Computed properties of RbAg3F6 (Cmmm)

This crystal was built from KAg3Cl6 (Cmmm) by replacing Cl by F, then replacing K by Rb.

We optimised the atoms and lattice with plane-wave r2SCAN in VASP, keeping the symmetry. For comparison we relaxed it with PBEsol (VASP), the machine-learned potential SevenNet-l3i5 and SOGGA (VASP).

Computing times, on virtual CPUs of a shared Intel Xeon server
Method | k-points | One run
r2SCAN (VASP) | 5×5×8 | 3.5 min on 6 CPUs
PBEsol (VASP) | 5×5×8 | 3.4 min on 2 CPUs
SOGGA (VASP) | 5×5×8 | 2.2 min on 4 CPUs
SevenNet-l3i5 | n/a | 1.1 s on 1 CPU
One run is the wall time to compute the 10-atom cell from scratch, at fixed geometry with those k-points, plus any analysis of its bands, orbitals and charges, which differs between methods.

A machine-learned potential finds that this structure, once disturbed, distorts and gains at least 14 meV per atom. SOGGA is a GGA for solids, which keeps the gradient expansion to second order. The density of states is a broadened average over interpolated bands, and can be 20% or more from the value at the Fermi level itself.

The crystal is orthorhombic (Cmmm). Its primitive cell in extended XYZ format, in Å:
10
Lattice="4.0065 -5.8861 0 4.0065 5.8861 0 0 0 3.5622" pbc="T T T"
F 4.007 -3.688 1.781
F 4.007 3.688 1.781
F 5.509 -1.458 0
F 2.504 1.458 0
F 5.509 1.458 0
F 2.504 -1.458 0
Rb 0 0 0
Ag 4.007 0 0
Ag 2.003 2.943 1.781
Ag 2.003 -2.943 1.781

Formation energy (eV/atom): r2SCAN gives −1.642, PBEsol gives −1.433, SevenNet-l3i5 gives −1.506, SOGGA gives −1.387
Volume per atom (Å³): r2SCAN gives 16.80, PBEsol gives 16.68, SevenNet-l3i5 gives 18.06, SOGGA gives 16.63
Density of states at E_F (states/eV per atom): r2SCAN gives 0.42, PBEsol gives 0.42, SOGGA gives 0.41

It has no band gap in r2SCAN, and the states at the Fermi level are mainly Ag d and F p. The hybrid HSE06 in the program VASP has no result, as it failed a test of convergence.

At 0 K, SevenNet-l3i5 finds it unstable, with imaginary vibration at the zone centre (down to 82i cm⁻¹).